Relaxed structures: CsCdF2I

Biaxial strain was applied to CsCdF2I in the (001) plane. Positive strain is tensile. Indices refer to the conventional cell of the ordered crystal (Pmmm). The atoms and the rest of the lattice relaxed, so that the only stress is the imposed one.

CsCdF2I (Pmmm), -1% biaxial strain in the (001) plane, relaxed in PBE (GPAW):
{"group": "Pmmm", "cell": {"a": 4.052, "b": 4.388, "c": 15.425}, "sites": [["Cd", "2s", 0.5, 0, 0.1955], ["Cs", "1e", 0, 0.5, 0], ["Cs", "1h", 0.5, 0.5, 0.5], ["F", "2q", 0, 0, 0.1254], ["F", "2t", 0.5, 0.5, 0.1606], ["I", "2q", 0, 0, 0.3435]]}

CsCdF2I (Pmmm), -0.5% biaxial strain in the (001) plane, relaxed in PBE (GPAW):
{"group": "Pmmm", "cell": {"a": 4.073, "b": 4.41, "c": 15.358}, "sites": [["Cd", "2s", 0.5, 0, 0.1952], ["Cs", "1e", 0, 0.5, 0], ["Cs", "1h", 0.5, 0.5, 0.5], ["F", "2q", 0, 0, 0.1254], ["F", "2t", 0.5, 0.5, 0.1608], ["I", "2q", 0, 0, 0.3436]]}

CsCdF2I (Pmmm), +0.5% biaxial strain in the (001) plane, relaxed in PBE (GPAW):
{"group": "Pmmm", "cell": {"a": 4.114, "b": 4.455, "c": 15.224}, "sites": [["Cd", "2s", 0.5, 0, 0.1947], ["Cs", "1e", 0, 0.5, 0], ["Cs", "1h", 0.5, 0.5, 0.5], ["F", "2q", 0, 0, 0.1254], ["F", "2t", 0.5, 0.5, 0.1612], ["I", "2q", 0, 0, 0.3437]]}

CsCdF2I (Pmmm), +1% biaxial strain in the (001) plane, relaxed in PBE (GPAW):
{"group": "Pmmm", "cell": {"a": 4.134, "b": 4.477, "c": 15.159}, "sites": [["Cd", "2s", 0.5, 0, 0.1944], ["Cs", "1e", 0, 0.5, 0], ["Cs", "1h", 0.5, 0.5, 0.5], ["F", "2q", 0, 0, 0.1254], ["F", "2t", 0.5, 0.5, 0.1613], ["I", "2q", 0, 0, 0.3438]]}

CsCdF2I (Pmmm), +1% biaxial strain in the (001) plane, other dimensions held, relaxed in PBE (GPAW):
{"group": "Pmmm", "cell": {"a": 4.134, "b": 4.477, "c": 15.29}, "sites": [["Cd", "2s", 0.5, 0, 0.1941], ["Cs", "1e", 0, 0.5, 0], ["Cs", "1h", 0.5, 0.5, 0.5], ["F", "2q", 0, 0, 0.1254], ["F", "2t", 0.5, 0.5, 0.161], ["I", "2q", 0, 0, 0.343]]}
